Mg3Zn5S3O2SeTe2 (Pmm2)

Mg3Zn5S3O2SeTe2 was derived from Cd8S5SeTe2 (Pmm2; itself made from CdS by substitution) by replacing 40% of the S by O in an ordered pattern, then replacing Cd by Zn, then replacing 37.5% of the Zn by Mg in an ordered pattern.

How was it computed?
We optimised the atoms and lattice with plane-wave r2SCAN in VASP, keeping the symmetry. For comparison we relaxed it with PBEsol (VASP).

Computing times, on virtual CPUs of a shared Intel Xeon server
Method | k-points | One run
r2SCAN (VASP) | 8×4×3 | 5.1 min on 16 CPUs
PBEsol (VASP) | 8×4×3 | 2.7 min on 6 CPUs
MS0 (VASP) | 8×4×3 | 6.2 min on 12 CPUs
HSE06 (VASP) | 8×4×4 | 75 min on 16 CPUs
One run is the wall time to compute the 16-atom cell from scratch, at fixed geometry with those k-points, plus any analysis of its bands, orbitals and charges, which differs between methods. HSE06 (VASP) takes its exact exchange from every second k-point along each axis.

The formation energy's elemental references include the S8 molecule. The density of states is a broadened average over interpolated bands, and can be 20% or more from the value at the Fermi level itself.

What does the calculation predict?
Formation energy (eV/atom): r2SCAN gives −1.149, PBEsol gives −0.981
Volume per atom (Å³): r2SCAN gives 20.53, PBEsol gives 20.29
Density of states within 0.4 eV of E_F (states/eV per atom): r2SCAN gives 0.06, PBEsol gives 0.08

It has no band gap in r2SCAN, and the states at the Fermi level are mainly Te p.

What is known of its stability?
At 0 K, the machine-learned potential MACE-MPA-0 finds no imaginary vibration in a supercell of 32 atoms.

Where are the atoms?
{"space_group": "Pmm2 (No. 25)", "abc_angstrom": [3.905, 7.769, 10.825], "angles": [90, 90, 90], "sites": [["S", "2g", 0, 0.2486, 0.6332], ["O", "1c", 0.5, 0, 0.853], ["S", "1d", 0.5, 0.5, 0.8498], ["O", "1d", 0.5, 0.5, 0.3962], ["Se", "1c", 0.5, 0, 0.3923], ["Mg", "1a", 0, 0, 0.933], ["Zn", "2h", 0.5, 0.2867, 0.2847], ["Zn", "1a", 0, 0, 0.5187], ["Mg", "1b", 0, 0.5, 0.4802], ["Zn", "2h", 0.5, 0.2257, 0.7497], ["Mg", "1b", 0, 0.5, 0.9746], ["Te", "2g", 0, 0.2407, 0.1334]]}